KClF2 (R-3m)

This crystal was modelled from CsIF2 (R-3m; itself made from CsICl2 by substitution) by replacing Cs by Na, then replacing I by Cl, then replacing Na by K.

Method
PBEsol: plane-wave DFT (VASP), gave the structure
PBE0@PBE: hybrid DFT (GPAW), at the PBEsol geometry
PET-MAD-S 1.6: machine-learned potential, relaxed for itself
r2SCAN: meta-GGA DFT (Quantum ESPRESSO), at the PBEsol geometry

Computing times, on virtual CPUs of a shared server
Method | k-points | One run
PBEsol (VASP) | 7×7×7 | not given
r2SCAN (Quantum ESPRESSO) | 7×7×7 | 4.9 min on 1 CPU
PBE0@PBE (GPAW) | 4×4×4 | not given
PET-MAD-S 1.6 | n/a | under 1 s on 1 CPU
One run is the wall time to compute the 4-atom cell from scratch, at fixed geometry with those k-points, plus any analysis of its bands, orbitals and charges, which differs between methods.

A machine-learned potential finds that this structure, once disturbed, distorts and gains at least 53 meV per atom.

Structure
{"space_group": "R-3m (No. 166, hexagonal axes)", "abc_angstrom": [5.108, 5.108, 9.22], "angles": [90, 90, 120], "sites": [["F", "6c", 0, 0, 0.2984], ["Cl", "3b", 0, 0, 0.5], ["K", "3a", 0, 0, 0]]}

Properties
Property | Method and value
Band gap (eV) | PBEsol gives 3.31, PBE0@PBE gives 6.06, r2SCAN gives 3.79
Formation energy (eV/atom) | PBEsol gives −1.709, PET-MAD-S 1.6 gives −1.797
Volume per atom (Å³) | PBEsol gives 17.36, PET-MAD-S 1.6 gives 17.29
Bulk modulus (GPa) | PBEsol gives 23, PET-MAD-S 1.6 gives 28
Shear modulus (GPa) | PBEsol gives 7, PET-MAD-S 1.6 gives 8
Debye temperature from elasticity (K) | PBEsol gives 209, PET-MAD-S 1.6 gives 229

In PBEsol the gap is indirect; the valence edge is mainly Cl p and F p; the conduction edge is mainly Cl p and F p.

Stability
At 0 K, PET-MAD-S 1.6 finds no imaginary vibration in a supercell of 32 atoms.